Relaxed structures: Ta3MnRu2

The outermost plane of Mn on both faces of a (110) film of Ta3MnRu2 was replaced by Ti, V or Fe. The film has 24 atoms in its cell. They relaxed, at the in-plane lattice that an earlier step gave it.

A (110) film of Ta3MnRu2, about 9 Å thick, relaxed in PBEsol:
24
Lattice="9.7209 0 0 0 4.2962 0 0 0 19.444" pbc="T T F"
Ta 0 2.148 6.354
Ta 3.353 2.148 6.464
Ta 6.368 2.148 6.464
Ru 1.601 0 6.604
Ru 8.12 0 6.604
Mn 4.86 0 6.678
Ta 0 0 8.58
Ta 3.329 0 8.607
Ta 6.392 0 8.607
Ru 1.613 2.148 8.637
Mn 4.86 2.148 8.63
Ru 8.107 2.148 8.637
Ru 1.613 0 10.807
Mn 4.86 0 10.814
Ru 8.107 0 10.807
Ta 3.329 2.148 10.837
Ta 6.392 2.148 10.837
Ta 0 2.148 10.864
Ru 1.601 2.148 12.841
Mn 4.86 2.148 12.766
Ru 8.12 2.148 12.841
Ta 3.353 0 12.98
Ta 6.368 0 12.98
Ta 0 0 13.09

A (110) film of Ta3MnRu2, about 9 Å thick, with Ti for the outermost Mn, relaxed in PBEsol:
24
Lattice="9.7209 0 0 0 4.2962 0 0 0 19.7386" pbc="T T F"
Ti 4.86 0 6.432
Ta 0 2.148 6.472
Ru 1.6 0 6.74
Ru 8.121 0 6.74
Ta 3.141 2.148 6.675
Ta 6.58 2.148 6.675
Ta 0 0 8.732
Mn 4.86 2.148 8.735
Ta 3.336 0 8.781
Ta 6.385 0 8.781
Ru 1.589 2.148 8.803
Ru 8.132 2.148 8.803
Ru 1.589 0 10.936
Ru 8.132 0 10.936
Mn 4.86 0 11.004
Ta 0 2.148 11.007
Ta 3.336 2.148 10.958
Ta 6.385 2.148 10.958
Ru 1.6 2.148 12.999
Ru 8.121 2.148 12.999
Ta 3.141 0 13.064
Ta 6.58 0 13.064
Ta 0 0 13.266
Ti 4.86 2.148 13.307

A (110) film of Ta3MnRu2, about 9 Å thick, with V for the outermost Mn, spin-polarized, relaxed in PBEsol:
24
Lattice="9.7209 0 0 0 4.2962 0 0 0 19.7386" pbc="T T F"
Ta 0 2.148 6.485
Ta 3.267 2.148 6.632
Ta 6.454 2.148 6.632
V 4.86 0 6.678
Ru 1.591 0 6.751
Ru 8.13 0 6.751
Ta 0 0 8.73
Ta 3.329 0 8.768
Ta 6.392 0 8.768
Ru 1.594 2.148 8.793
Mn 4.86 2.148 8.767
Ru 8.127 2.148 8.793
Ru 1.594 0 10.946
Ru 8.127 0 10.946
Mn 4.86 0 10.972
Ta 0 2.148 11.009
Ta 3.329 2.148 10.97
Ta 6.392 2.148 10.97
Ru 1.591 2.148 12.988
Ru 8.13 2.148 12.988
Ta 3.267 0 13.106
Ta 6.454 0 13.106
V 4.86 2.148 13.061
Ta 0 0 13.254

A (110) film of Ta3MnRu2, about 9 Å thick, with Fe for the outermost Mn, relaxed in PBEsol:
24
Lattice="9.7209 0 0 0 4.2962 0 0 0 19.7386" pbc="T T F"
Ta 0 2.148 6.519
Ta 3.331 2.148 6.61
Ta 6.39 2.148 6.61
Ru 1.626 0 6.746
Ru 8.095 0 6.746
Fe 4.86 0 6.846
Ta 0 0 8.731
Ta 3.323 0 8.762
Ta 6.398 0 8.762
Ru 1.631 2.148 8.78
Mn 4.86 2.148 8.768
Ru 8.09 2.148 8.78
Ru 1.631 0 10.958
Mn 4.86 0 10.97
Ru 8.09 0 10.958
Ta 0 2.148 11.008
Ta 3.323 2.148 10.977
Ta 6.398 2.148 10.977
Fe 4.86 2.148 12.893
Ru 1.626 2.148 12.993
Ru 8.095 2.148 12.993
Ta 3.331 0 13.128
Ta 6.39 0 13.128
Ta 0 0 13.22
